Relaxed structures: Sn5Ge3O8

In Sn5Ge3O8, every Sn atom was replaced by Zn or Cd. Each began in the structure of Sn5Ge3O8, and the atoms and the lattice relaxed within its symmetry.

Sn5Ge3O8 (Cm), relaxed in rVV10:
{"group": "Cm", "cell": {"a": 5.382, "b": 5.381, "c": 19.127, "beta": 90.01}, "sites": [["Ge", "2a", 0.2454, 0, 0.6795], ["Ge", "2a", 0.2459, 0.5, 0.0675], ["Ge", "2a", 0.2462, 0, 0.4339], ["O", "4b", 0.0003, 0.25, 0.8735], ["O", "4b", 0.0016, 0.2491, 0.3822], ["O", "4b", 0.0018, 0.251, 0.1195], ["O", "4b", 0.002, 0.2489, 0.6276], ["Sn", "2a", 0.2501, 0.5, 0.3197], ["Sn", "2a", 0.2501, 0.5, 0.565], ["Sn", "2a", 0.2502, 0, 0.1818], ["Sn", "2a", 0.2503, 0.5, 0.8109], ["Sn", "2a", 0.2504, 0, 0.936]]}

Zn5Ge3O8 (Cm), unstable to distortion according to a learned potential, relaxed in rVV10:
{"group": "Cm", "cell": {"a": 5.664, "b": 5.592, "c": 14.87, "beta": 95.51}, "sites": [["Ge", "2a", 0.0273, 0, 0.5939], ["Ge", "2a", 0.1939, 0.5, 0.9146], ["Ge", "2a", 0.3586, 0, 0.3225], ["O", "4b", 0.1126, 0.2504, 0.1121], ["O", "4b", 0.1892, 0.2354, 0.3834], ["O", "4b", 0.2217, 0.2304, 0.6577], ["O", "4b", 0.4995, 0.2245, 0.8438], ["Zn", "2a", 0.0232, 0.5, 0.6992], ["Zn", "2a", 0.1958, 0, 0.8147], ["Zn", "2a", 0.3607, 0.5, 0.0915], ["Zn", "2a", 0.3737, 0, 0.1482], ["Zn", "2a", 0.4209, 0.5, 0.4215]]}

Zn5Ge3O8 (Cm), held on the lattice of Sn5Ge3O8, relaxed in rVV10:
{"group": "Cm", "cell": {"a": 5.381, "b": 5.381, "c": 19.131, "beta": 90.0}, "sites": [["Ge", "2a", 0.2493, 0.5, 0.9715], ["Ge", "2a", 0.2493, 0, 0.311], ["Ge", "2a", 0.25, 0.5, 0.5314], ["O", "4b", 0.0003, 0.2502, 0.9221], ["O", "4b", 0.0005, 0.2498, 0.3575], ["O", "4b", 0.4999, 0.25, 0.5783], ["O", "4b", 0.5, 0.25, 0.1402], ["Zn", "2a", 0.2499, 0, 0.8905], ["Zn", "2a", 0.25, 0, 0.6141], ["Zn", "2a", 0.25, 0.5, 0.1107], ["Zn", "2a", 0.25, 0, 0.1773], ["Zn", "2a", 0.2501, 0.5, 0.3974]]}
